Relaxed structures: LiNO3

In LiNO3, one Li atom in 8 was replaced by Mn or Co. All runs used one cell of 40 atoms, in which the atoms and the lattice relaxed.

Mn substituting for Li in LiNO3 (R-3c), 1 in 8, spin-polarized, relaxed in PBEsol (VASP):
{"group": "R-3", "cell": {"a": 9.382, "c": 15.011}, "sites": [["Li", "3b", 0, 0, 0.5], ["Li", "9d", 0, 0.5, 0.5], ["Li", "9e", 0, 0.5, 0], ["Mn", "3a", 0, 0, 0], ["N", "6c", 0, 0, 0.2503], ["N", "18f", 0.0016, 0.4998, 0.249], ["O", "18f", 0.0005, 0.1348, 0.7496], ["O", "18f", 0.0009, 0.636, 0.75], ["O", "18f", 0.0313, 0.198, 0.0828], ["O", "18f", 0.0316, 0.833, 0.5828]]}

Co substituting for Li in LiNO3 (R-3c), 1 in 8, spin-polarized, relaxed in PBEsol (VASP):
{"group": "R-3", "cell": {"a": 9.344, "c": 14.847}, "sites": [["Co", "3a", 0, 0, 0], ["Li", "3b", 0, 0, 0.5], ["Li", "9d", 0, 0.5, 0.5], ["Li", "9e", 0, 0.5, 0], ["N", "6c", 0, 0, 0.249], ["N", "18f", 0.0015, 0.503, 0.749], ["O", "18f", 0.0006, 0.8654, 0.249], ["O", "18f", 0.001, 0.6377, 0.7499], ["O", "18f", 0.0318, 0.1947, 0.0788], ["O", "18f", 0.0333, 0.8319, 0.5832]]}
